Relaxed structures: Y2Bi2PCl

In Y2Bi2PCl, every P atom was replaced by N, As or Sb. Each began in the structure of Y2Bi2PCl, and the atoms and the lattice relaxed within its symmetry.

Y2Bi2PCl (P3m1), unstable to distortion according to a learned potential, relaxed in PBE+D3(BJ):
{"group": "P3m1", "cell": {"a": 3.838, "c": 26.353}, "sites": [["Bi", "1a", 0, 0, 0.129], ["Bi", "1b", "1/3", "2/3", 0.0421], ["Bi", "1b", "1/3", "2/3", 0.315], ["Bi", "1b", "1/3", "2/3", 0.5297], ["Cl", "1a", 0, 0, 0.6522], ["Cl", "1c", "2/3", "1/3", 0.2416], ["P", "1a", 0, 0, 0.3757], ["P", "1b", "1/3", "2/3", 0.7742], ["Y", "1a", 0, 0, 0.8376], ["Y", "1c", "2/3", "1/3", 0.4409], ["Y", "1c", "2/3", "1/3", 0.7153], ["Y", "1c", "2/3", "1/3", 0.9466]]}

Y2Bi2PCl (P3m1), unstable to distortion according to a learned potential, relaxed in r2SCAN+rVV10:
{"group": "P3m1", "cell": {"a": 3.922, "c": 26.133}, "sites": [["Bi", "1a", 0, 0, 0.1245], ["Bi", "1b", "1/3", "2/3", 0.0439], ["Bi", "1b", "1/3", "2/3", 0.3146], ["Bi", "1b", "1/3", "2/3", 0.5276], ["Cl", "1a", 0, 0, 0.654], ["Cl", "1c", "2/3", "1/3", 0.2424], ["P", "1a", 0, 0, 0.3745], ["P", "1b", "1/3", "2/3", 0.7748], ["Y", "1a", 0, 0, 0.8379], ["Y", "1c", "2/3", "1/3", 0.4405], ["Y", "1c", "2/3", "1/3", 0.716], ["Y", "1c", "2/3", "1/3", 0.9494]]}

Y2Bi2NCl (P3m1), unstable to distortion according to a learned potential, relaxed in PBE+D3(BJ):
{"group": "P3m1", "cell": {"a": 3.515, "c": 27.005}, "sites": [["Bi", "1a", 0, 0, 0.1369], ["Bi", "1b", "1/3", "2/3", 0.0345], ["Bi", "1b", "1/3", "2/3", 0.3196], ["Bi", "1b", "1/3", "2/3", 0.5328], ["Cl", "1a", 0, 0, 0.6592], ["Cl", "1c", "2/3", "1/3", 0.2322], ["N", "1a", 0, 0, 0.3952], ["N", "1b", "1/3", "2/3", 0.771], ["Y", "1a", 0, 0, 0.8258], ["Y", "1c", "2/3", "1/3", 0.4296], ["Y", "1c", "2/3", "1/3", 0.726], ["Y", "1c", "2/3", "1/3", 0.9372]]}

Y2Bi2NCl (P3m1), unstable to distortion according to a learned potential, relaxed in r2SCAN+rVV10:
{"group": "P3m1", "cell": {"a": 3.533, "c": 27.235}, "sites": [["Bi", "1a", 0, 0, 0.1357], ["Bi", "1b", "1/3", "2/3", 0.0345], ["Bi", "1b", "1/3", "2/3", 0.3192], ["Bi", "1b", "1/3", "2/3", 0.5311], ["Cl", "1a", 0, 0, 0.6611], ["Cl", "1c", "2/3", "1/3", 0.2327], ["N", "1a", 0, 0, 0.3948], ["N", "1b", "1/3", "2/3", 0.771], ["Y", "1a", 0, 0, 0.8263], ["Y", "1c", "2/3", "1/3", 0.4283], ["Y", "1c", "2/3", "1/3", 0.727], ["Y", "1c", "2/3", "1/3", 0.9381]]}

Y2Bi2AsCl (P3m1), unstable to distortion according to a learned potential, relaxed in r2SCAN+rVV10:
{"group": "P3m1", "cell": {"a": 3.98, "c": 26.131}, "sites": [["As", "1a", 0, 0, 0.3745], ["As", "1b", "1/3", "2/3", 0.7747], ["Bi", "1a", 0, 0, 0.1241], ["Bi", "1b", "1/3", "2/3", 0.0447], ["Bi", "1b", "1/3", "2/3", 0.3108], ["Bi", "1b", "1/3", "2/3", 0.5283], ["Cl", "1a", 0, 0, 0.6529], ["Cl", "1c", "2/3", "1/3", 0.24], ["Y", "1a", 0, 0, 0.8408], ["Y", "1c", "2/3", "1/3", 0.4448], ["Y", "1c", "2/3", "1/3", 0.7136], ["Y", "1c", "2/3", "1/3", 0.9507]]}

Y2Bi2SbCl (P3m1), unstable to distortion according to a learned potential, relaxed in PBE+D3(BJ):
{"group": "P3m1", "cell": {"a": 4.102, "c": 25.607}, "sites": [["Bi", "1a", 0, 0, 0.1258], ["Bi", "1b", "1/3", "2/3", 0.0503], ["Bi", "1b", "1/3", "2/3", 0.2976], ["Bi", "1b", "1/3", "2/3", 0.5305], ["Cl", "1a", 0, 0, 0.6509], ["Cl", "1c", "2/3", "1/3", 0.2233], ["Sb", "1a", 0, 0, 0.3689], ["Sb", "1b", "1/3", "2/3", 0.7795], ["Y", "1a", 0, 0, 0.8538], ["Y", "1c", "2/3", "1/3", 0.4507], ["Y", "1c", "2/3", "1/3", 0.709], ["Y", "1c", "2/3", "1/3", 0.9597]]}

Y2Bi2SbCl (P3m1), unstable to distortion according to a learned potential, relaxed in r2SCAN+rVV10:
{"group": "P3m1", "cell": {"a": 4.189, "c": 25.203}, "sites": [["Bi", "1a", 0, 0, 0.1263], ["Bi", "1b", "1/3", "2/3", 0.0529], ["Bi", "1b", "1/3", "2/3", 0.2979], ["Bi", "1b", "1/3", "2/3", 0.5284], ["Cl", "1a", 0, 0, 0.6517], ["Cl", "1c", "2/3", "1/3", 0.2222], ["Sb", "1a", 0, 0, 0.3673], ["Sb", "1b", "1/3", "2/3", 0.7787], ["Y", "1a", 0, 0, 0.853], ["Y", "1c", "2/3", "1/3", 0.4517], ["Y", "1c", "2/3", "1/3", 0.7081], ["Y", "1c", "2/3", "1/3", 0.9618]]}

Y2Bi2AsCl (P3m1), held on the lattice of Y2Bi2PCl, relaxed in r2SCAN+D3(BJ):
{"group": "P3m1", "cell": {"a": 3.918, "c": 26.12}, "sites": [["As", "1a", 0, 0, 0.3743], ["As", "1b", "1/3", "2/3", 0.7748], ["Bi", "1a", 0, 0, 0.1252], ["Bi", "1b", "1/3", "2/3", 0.0453], ["Bi", "1b", "1/3", "2/3", 0.3099], ["Bi", "1b", "1/3", "2/3", 0.5298], ["Cl", "1a", 0, 0, 0.6515], ["Cl", "1c", "2/3", "1/3", 0.2379], ["Y", "1a", 0, 0, 0.8418], ["Y", "1c", "2/3", "1/3", 0.4451], ["Y", "1c", "2/3", "1/3", 0.7132], ["Y", "1c", "2/3", "1/3", 0.951]]}

Y2Bi2AsCl (P3m1), held on the lattice of Y2Bi2PCl, relaxed in PBE+D3(BJ):
{"group": "P3m1", "cell": {"a": 3.838, "c": 26.347}, "sites": [["As", "1a", 0, 0, 0.375], ["As", "1b", "1/3", "2/3", 0.7751], ["Bi", "1a", 0, 0, 0.1292], ["Bi", "1b", "1/3", "2/3", 0.0438], ["Bi", "1b", "1/3", "2/3", 0.3092], ["Bi", "1b", "1/3", "2/3", 0.5326], ["Cl", "1a", 0, 0, 0.6501], ["Cl", "1c", "2/3", "1/3", 0.2357], ["Y", "1a", 0, 0, 0.8421], ["Y", "1c", "2/3", "1/3", 0.4453], ["Y", "1c", "2/3", "1/3", 0.7128], ["Y", "1c", "2/3", "1/3", 0.949]]}

Y2Bi2AsCl (P3m1), held on the lattice of Y2Bi2PCl, relaxed in r2SCAN+rVV10:
{"group": "P3m1", "cell": {"a": 3.922, "c": 26.133}, "sites": [["As", "1a", 0, 0, 0.3744], ["As", "1b", "1/3", "2/3", 0.7746], ["Bi", "1a", 0, 0, 0.1255], ["Bi", "1b", "1/3", "2/3", 0.0454], ["Bi", "1b", "1/3", "2/3", 0.31], ["Bi", "1b", "1/3", "2/3", 0.53], ["Cl", "1a", 0, 0, 0.6512], ["Cl", "1c", "2/3", "1/3", 0.2381], ["Y", "1a", 0, 0, 0.8415], ["Y", "1c", "2/3", "1/3", 0.4452], ["Y", "1c", "2/3", "1/3", 0.7129], ["Y", "1c", "2/3", "1/3", 0.9512]]}
